Relaxed structures: ZrTiP2Cl2

Sheets with different numbers of (001) layers were taken from layered ZrTiP2Cl2, stacked as in the bulk. Indices refer to the conventional cell of the ordered crystal (Pmm2). Each sheet stands free in vacuum, and its atoms and in-plane lattice relaxed.

ZrTiP2Cl2 (Pmm2), relaxed in PBE+D3(BJ) (VASP):
{"group": "Pmm2", "cell": {"a": 3.545, "b": 5.017, "c": 7.226}, "sites": [["Cl", "1a", 0, 0, 0.3812], ["Cl", "1d", 0.5, 0.5, 0.6396], ["P", "1a", 0, 0, 0.8641], ["P", "1d", 0.5, 0.5, 0.114], ["Ti", "1b", 0, 0.5, 0.8766], ["Zr", "1c", 0.5, 0, 0.1245]]}

A sheet of ZrTiP2Cl2 (Pmm2), 1 layer, relaxed in PBE+D3(BJ) (VASP):
6
Lattice="3.5414 0 0 0 5.0119 0 0 0 18.3609" pbc="T T F"
Cl 1.771 2.506 6.484
P 0 0 8.125
Ti 0 2.506 8.2
P 1.771 2.506 9.923
Zr 1.771 0 10.013
Cl 0 0 11.887

A sheet of ZrTiP2Cl2 (Pmm2), 2 layers, relaxed in PBE+D3(BJ) (VASP):
12
Lattice="3.5415 0 0 0 5.0129 0 0 0 25.597" pbc="T T F"
Cl 1.771 2.506 6.461
P 0 0 8.099
Ti 0 2.506 8.178
P 1.771 2.506 9.902
Zr 1.771 0 9.987
Cl 0 0 11.843
Cl 1.771 2.506 13.756
P 0 0 15.382
Ti 0 2.506 15.469
P 1.771 2.506 17.187
Zr 1.771 0 17.27
Cl 0 0 19.146
